Relaxed structures: YOF

In YOF, a fraction x of the O atoms was replaced by Se. Every composition used one cell of 12 atoms with 4 of these sites, and the atoms and the lattice relaxed.

YOF (P4/nmm), relaxed in r2SCAN:
{"group": "P4/nmm", "origin": 2, "cell": {"a": 3.399, "c": 6.047}, "sites": [["F", "2a", 0.25, 0.75, 0], ["O", "2c", 0.25, 0.25, 0.3608], ["Y", "2c", 0.25, 0.25, 0.7321]]}

Y4SeO3F4 (I4mm), unstable to distortion according to a learned potential, relaxed in PBEsol:
{"group": "I4mm", "cell": {"a": 5.01, "c": 12.641}, "sites": [["F", "8c", 0.2465, 0.2465, 0.2491], ["O", "2a", 0, 0, 0.5775], ["O", "4b", 0, 0.5, 0.4299], ["Se", "2a", 0, 0, 0.0586], ["Y", "2a", 0, 0, 0.4046], ["Y", "2a", 0, 0, 0.8536], ["Y", "4b", 0, 0.5, 0.1248]]}

Y2SeOF2 (P4mm), relaxed in r2SCAN:
{"group": "P4mm", "cell": {"a": 3.917, "c": 6.255}, "sites": [["F", "2c", 0, 0.5, 0.9686], ["O", "1b", 0.5, 0.5, 0.6297], ["Se", "1a", 0, 0, 0.3452], ["Y", "1a", 0, 0, 0.7871], ["Y", "1b", 0.5, 0.5, 0.3009]]}

Y2SeOF2 (P4mm), relaxed in PBEsol:
{"group": "P4mm", "cell": {"a": 3.878, "c": 6.212}, "sites": [["F", "2c", 0, 0.5, 0.9704], ["O", "1b", 0.5, 0.5, 0.63], ["Se", "1a", 0, 0, 0.3451], ["Y", "1a", 0, 0, 0.7857], ["Y", "1b", 0.5, 0.5, 0.2984]]}

Y4Se3OF4 (I4mm), unstable to distortion according to a learned potential, relaxed in PBEsol:
{"group": "I4mm", "cell": {"a": 5.411, "c": 13.933}, "sites": [["F", "8c", 0.2386, 0.2386, 0.2648], ["O", "2a", 0, 0, 0.4124], ["Se", "2a", 0, 0, 0.9393], ["Se", "4b", 0, 0.5, 0.0778], ["Y", "2a", 0, 0, 0.1611], ["Y", "2a", 0, 0, 0.557], ["Y", "4b", 0, 0.5, 0.3577]]}
